Relaxed structures: ZnCdMnNbO6

In ZnCdMnNbO6, the spins of the Mn atoms were started parallel, alternating in sign from one plane of Mn to the next, or absent. Indices refer to the conventional cell of the ordered crystal (P1). The atoms, the lattice and the sizes of the moments relaxed in each state.

ZnCdMnNbO6 (P1), spins ferromagnetic, relaxed in r2SCAN:
10
Lattice="5.1695 -0.0075 0.0147 2.4779 4.73 0.0147 0.047 2.8843 4.6254" pbc="T T T"
O 2.083 0.197 0.298
O 1.471 2.825 0.263
O 4.069 1.855 0.444
Mn 5.111 3.124 1.345
Zn 2.681 1.418 1.987
O 6.141 4.362 2.508
O 3.626 3.179 2.617
O 3.346 6.051 2.754
Nb 2.554 4.541 3.603
Cd 5.175 2.89 4.6

ZnCdMnNbO6 (P1), spins ferromagnetic, relaxed in PBEsol:
10
Lattice="5.1489 -0.0092 0.0164 2.4665 4.71 0.011 0.0475 2.8683 4.6091" pbc="T T T"
O 2.073 0.189 0.302
O 1.448 2.82 0.25
O 4.053 1.849 0.443
Mn 5.09 3.114 1.34
Zn 2.679 1.406 1.993
O 6.115 4.332 2.491
O 3.615 3.162 2.603
O 3.339 6.021 2.742
Nb 2.543 4.519 3.593
Cd 5.156 2.875 4.585

ZnCdMnNbO6 (P1), spins ferromagnetic, relaxed in HISS:
10
Lattice="5.1359 -0.0087 0.0084 2.4607 4.7121 0.0003 0.0405 2.8627 4.5937" pbc="T T T"
O 1.462 2.815 0.244
O 2.059 0.204 0.276
O 4.038 1.848 0.422
Mn 5.076 3.109 1.326
Zn 2.666 1.406 1.987
O 6.111 4.336 2.471
O 3.605 3.168 2.594
O 3.309 6.004 2.719
Nb 2.537 4.518 3.582
Cd 5.127 2.867 4.573

ZnCdMnNbO6 (P1), spins alternating (001) planes, relaxed in r2SCAN:
20
Lattice="2.3909 -4.5822 -0.0021 -5.3395 0.0004 -0.0037 0.1668 -2.5708 -9.2412" pbc="T T T"
O -4.032 -4.325 -8.956
O -1.988 -2.562 -8.99
O -1.64 -5.314 -8.816
Mn -0.033 -5.653 -7.916
Zn -2.669 -4.293 -7.266
O 1.545 -5.993 -6.762
O -0.669 -4.315 -6.641
O -3.595 -2.732 -6.513
Nb 0.042 -2.734 -5.652
Cd -0.203 -5.823 -4.662
O -4.741 -1.276 -4.371
O -1.446 -3.04 -4.334
O 0.946 -4.029 -4.193
Mn -2.786 -4.367 -3.297
Zn -0.082 -3.008 -2.643
O -1.208 -4.708 -2.144
O -3.422 -3.029 -2.022
O -1.009 -1.447 -1.89
Nb -2.711 -1.448 -1.033
Cd -2.956 -4.538 -0.043

ZnCdMnNbO6 (P1), spins alternating (001) planes, relaxed in PBEsol:
20
Lattice="2.3792 -4.5637 -0.0012 -5.3164 -0.0011 0.0002 0.1721 -2.5555 -9.2107" pbc="T T T"
O -1.975 -2.526 -8.973
O -4.017 -4.306 -8.92
O -1.624 -5.285 -8.783
Mn -0.024 -5.623 -7.885
Zn -2.653 -4.285 -7.222
O 1.534 -5.97 -6.749
O -0.66 -4.3 -6.62
O -3.574 -2.728 -6.491
Nb 0.047 -2.719 -5.625
Cd -0.198 -5.797 -4.643
O -4.72 -1.248 -4.367
O -1.445 -3.027 -4.315
O 0.948 -4.007 -4.177
Mn -2.768 -4.346 -3.28
Zn -0.081 -3.006 -2.617
O -1.21 -4.692 -2.144
O -3.405 -3.023 -2.015
O -1.002 -1.449 -1.885
Nb -2.697 -1.442 -1.02
Cd -2.942 -4.519 -0.037

ZnCdMnNbO6 (P1), spins alternating (001) planes, relaxed in HISS:
20
Lattice="2.3744 -4.5539 -0.0078 -5.3161 -0.0066 0.0112 0.1884 -2.5545 -9.1943" pbc="T T T"
O -3.992 -4.29 -8.914
O -1.955 -2.549 -8.949
O -1.617 -5.281 -8.775
Mn -0.016 -5.618 -7.874
Zn -2.643 -4.278 -7.204
O 1.553 -5.971 -6.735
O -0.645 -4.293 -6.602
O -3.585 -2.721 -6.471
Nb 0.06 -2.721 -5.611
Cd -0.2 -5.784 -4.628
O -1.428 -3.01 -4.323
O -4.707 -1.275 -4.346
O 0.947 -4 -4.184
Mn -2.768 -4.344 -3.271
Zn -0.079 -2.997 -2.612
O -1.2 -4.697 -2.132
O -3.397 -3.02 -1.999
O -1.021 -1.441 -1.879
Nb -2.693 -1.447 -1.008
Cd -2.953 -4.51 -0.026

ZnCdMnNbO6 (P1), spins alternating (010) planes, relaxed in r2SCAN:
20
Lattice="5.1696 0.0009 -0.0031 -0.0561 5.45 0.0046 0.2859 -0.4362 8.0206" pbc="T T T"
O 3.085 0.355 0.013
Cd -0.015 5.424 0.036
Zn 2.486 2.432 0.161
O 1.542 3.894 1.324
O 1.101 1.349 1.352
Nb 2.669 0.003 1.951
Mn 0.059 2.784 1.953
O 3.702 1.714 2.258
O 4.198 4.424 2.39
O 1.884 0.079 3.685
Cd 2.741 2.481 4.043
O 0.615 2.861 4.028
Zn 5.186 4.939 4.172
O 4.298 0.952 5.331
O 3.8 3.856 5.363
Mn 2.814 -0.158 5.959
Nb 0.199 2.51 5.965
O 1.232 4.221 6.272
O 1.784 1.48 6.4
O 4.584 2.587 7.696

ZnCdMnNbO6 (P1), spins alternating (010) planes, relaxed in PBEsol:
20
Lattice="5.1509 0.0014 -0.0031 -0.0553 5.4267 -0.0005 0.2848 -0.4417 7.987" pbc="T T T"
O 3.073 0.354 0.003
Cd -0.018 5.404 0.03
Zn 2.472 2.429 0.149
O 1.535 3.87 1.318
O 1.094 1.342 1.352
Nb 2.658 0.005 1.941
Mn 0.058 2.774 1.943
O 3.704 1.703 2.255
O 4.186 4.394 2.373
O 1.875 0.075 3.674
Cd 2.728 2.47 4.023
O 0.613 2.846 3.997
Zn 5.162 4.922 4.141
O 4.281 0.937 5.31
O 3.784 3.835 5.343
Mn 2.803 -0.159 5.936
Nb 0.198 2.497 5.935
O 1.243 4.194 6.25
O 1.781 1.459 6.369
O 4.565 2.568 7.666

ZnCdMnNbO6 (P1), spins alternating (010) planes, relaxed in HISS:
20
Lattice="5.1361 0.0067 -0.0045 -0.0497 5.4121 0.0029 0.2813 -0.4353 8.0098" pbc="T T T"
O 3.078 0.345 0.029
Cd 0 5.394 0.03
Zn 2.466 2.432 0.146
O 1.528 3.876 1.324
O 1.1 1.334 1.355
Nb 2.646 0.02 1.943
Mn 0.062 2.767 1.951
O 3.679 1.698 2.262
O 4.16 4.39 2.385
O 1.879 0.066 3.665
Cd 2.733 2.474 4.031
O 0.625 2.83 4.038
Zn 5.15 4.923 4.15
O 4.261 0.955 5.325
O 3.784 3.826 5.359
Mn 2.795 -0.154 5.952
Nb 0.193 2.505 5.952
O 1.227 4.183 6.271
O 1.758 1.463 6.391
O 4.563 2.558 7.669

ZnCdMnNbO6 (P1), spins alternating (100) planes, relaxed in r2SCAN:
20
Lattice="2.5325 -4.6987 0.0029 -5.4503 0.0038 0.0038 2.4268 0.6752 -8.8302" pbc="T T T"
O -1.295 -2.005 -8.762
O 0.008 0.516 -7.944
Nb 2.455 -2.293 -7.707
O -2.647 -0.415 -7.057
Zn -0.565 -0.841 -6.64
O 0.907 -2.318 -6.451
O -1.633 -2.585 -6.065
Mn -0.187 -3.631 -5.498
O -1.071 0.163 -4.866
Cd 2.454 -2.017 -4.465
O -3.775 0.006 -4.349
O 0.06 -2.171 -3.527
Nb -0.025 -0.281 -3.293
O -2.594 -3.102 -2.641
Zn -0.512 -3.528 -2.223
O -1.572 -0.306 -2.038
O -4.113 -0.573 -1.652
Mn -2.667 -1.619 -1.084
O -1.018 -2.524 -0.449
Cd -0.026 -0.005 -0.051

ZnCdMnNbO6 (P1), spins alternating (100) planes, relaxed in PBEsol:
20
Lattice="2.5178 -4.6767 0.0038 -5.4271 -0.0008 0.0016 2.4134 0.6741 -8.7979" pbc="T T T"
O -1.299 -1.997 -8.75
O 0.006 0.509 -7.914
Nb 2.443 -2.28 -7.676
O -2.637 -0.407 -7.03
Zn -0.557 -0.833 -6.606
O 0.893 -2.311 -6.428
O -1.631 -2.581 -6.046
Mn -0.188 -3.618 -5.479
O -1.078 0.164 -4.849
Cd 2.442 -2.007 -4.446
O -3.765 0.004 -4.353
O 0.058 -2.167 -3.513
Nb -0.022 -0.279 -3.279
O -2.585 -3.082 -2.629
Zn -0.505 -3.508 -2.205
O -1.573 -0.31 -2.031
O -4.096 -0.58 -1.649
Mn -2.654 -1.617 -1.081
O -1.026 -2.512 -0.448
Cd -0.023 -0.006 -0.049

ZnCdMnNbO6 (P1), spins alternating (100) planes, relaxed in HISS:
20
Lattice="2.5109 -4.6856 -0.009 -5.4125 -0.0009 0.0074 2.4163 0.6564 -8.7824" pbc="T T T"
O -1.291 -2.029 -8.723
O 0 0.515 -7.896
Nb 2.455 -2.301 -7.666
O -2.636 -0.441 -7.037
Zn -0.543 -0.847 -6.592
O 0.911 -2.333 -6.416
O -1.626 -2.595 -6.044
Mn -0.183 -3.635 -5.479
O -1.067 0.144 -4.826
Cd 2.445 -2.012 -4.452
O -3.754 -0.014 -4.328
O 0.047 -2.156 -3.51
Nb -0.008 -0.287 -3.271
O -2.589 -3.112 -2.65
Zn -0.496 -3.518 -2.206
O -1.553 -0.318 -2.021
O -4.09 -0.58 -1.649
Mn -2.646 -1.621 -1.083
O -1.019 -2.527 -0.439
Cd -0.018 0.003 -0.056

ZnCdMnNbO6 (P1), no spin, relaxed in r2SCAN:
10
Lattice="5.2314 0.0586 -0.0578 2.5675 4.5579 0.1067 0.02 2.8846 4.5784" pbc="T T T"
O 4.17 1.927 0.274
O 1.529 2.685 0.329
Cd 2.596 4.566 0.25
O 4.759 4.578 0.349
Mn 5.241 3.05 1.361
Zn 2.65 1.488 2.107
O 3.645 3.188 2.486
O 6.209 4.324 2.491
O 3.244 6.037 2.576
Nb 2.636 4.464 3.656

ZnCdMnNbO6 (P1), no spin, relaxed in PBEsol:
10
Lattice="5.2132 0.0583 -0.0577 2.5584 4.542 0.1063 0.0195 2.875 4.5485" pbc="T T T"
Cd 2.587 4.55 0.24
O 4.167 1.931 0.271
O 1.508 2.681 0.326
O 4.745 4.545 0.344
Mn 5.223 3.039 1.354
Zn 2.641 1.483 2.114
O 3.643 3.176 2.463
O 6.179 4.301 2.468
O 3.229 6.028 2.554
Nb 2.626 4.448 3.641

ZnCdMnNbO6 (P1), no spin, relaxed in HISS:
10
Lattice="5.2216 0.0589 -0.0581 2.5629 4.551 0.1078 0.0198 2.8813 4.5818" pbc="T T T"
O 4.145 1.878 0.281
O 1.573 2.688 0.333
Cd 2.591 4.557 0.309
O 4.719 4.606 0.353
Mn 5.231 3.047 1.35
Zn 2.645 1.488 2.057
O 3.607 3.197 2.496
O 6.223 4.342 2.497
O 3.248 5.996 2.584
Nb 2.629 4.459 3.635
